CdZr2NiIn (Cmmm)

CdZr2NiIn was derived from LiZr2NiIn (Cmmm; itself made from Sc2Ni2In by substitution) by replacing Li by Cd.

PBE: plane-wave DFT (GPAW), gave the structure
PET-OMat-S: machine-learned potential, relaxed for itself
SCAN: meta-GGA DFT (VASP), at the PBE geometry

Computing times, on virtual CPUs of a shared server
Method | k-points | One run
PBE (GPAW) | 4×4×9 | 2 min on 6 CPUs
SCAN (VASP) | 4×4×9 | not given
PET-OMat-S | n/a | under 1 s on 1 CPU
One run is the wall time to compute the 10-atom cell from scratch, at fixed geometry with those k-points, plus any analysis of its bands, orbitals and charges, which differs between methods.

A machine-learned potential finds that this structure, once disturbed, distorts and gains at least 7 meV per atom. The density of states is a broadened average over interpolated bands, and can be 20% or more from the value at the Fermi level itself. The properties listed below are for a state with no moment on Ni.

{"space_group": "Cmmm (No. 65)", "abc_angstrom": [10.571, 10.885, 3.453], "angles": [90, 90, 90], "sites": [["Cd", "4i", 0, 0.1252, 0], ["Ni", "4g", 0.383, 0, 0], ["Zr", "4j", 0, 0.3481, 0.5], ["Zr", "4h", 0.2045, 0, 0.5], ["In", "4e", 0.25, 0.25, 0]]}

At 0 K, PET-OMat-S finds it unstable, with imaginary vibration in a supercell of 40 atoms (down to 62i cm⁻¹).

Property | Method and value
Formation energy (eV/atom) | PBE gives −0.322, PET-OMat-S gives −0.305
Volume per atom (Å³) | PBE gives 19.86, PET-OMat-S gives 19.99
Bulk modulus (GPa) | PET-OMat-S gives 95
Density of states at E_F (states/eV per atom) | PBE gives 0.61, SCAN gives 0.54

It has no band gap in PBE, and the states at the Fermi level are mainly Zr d and Ni d.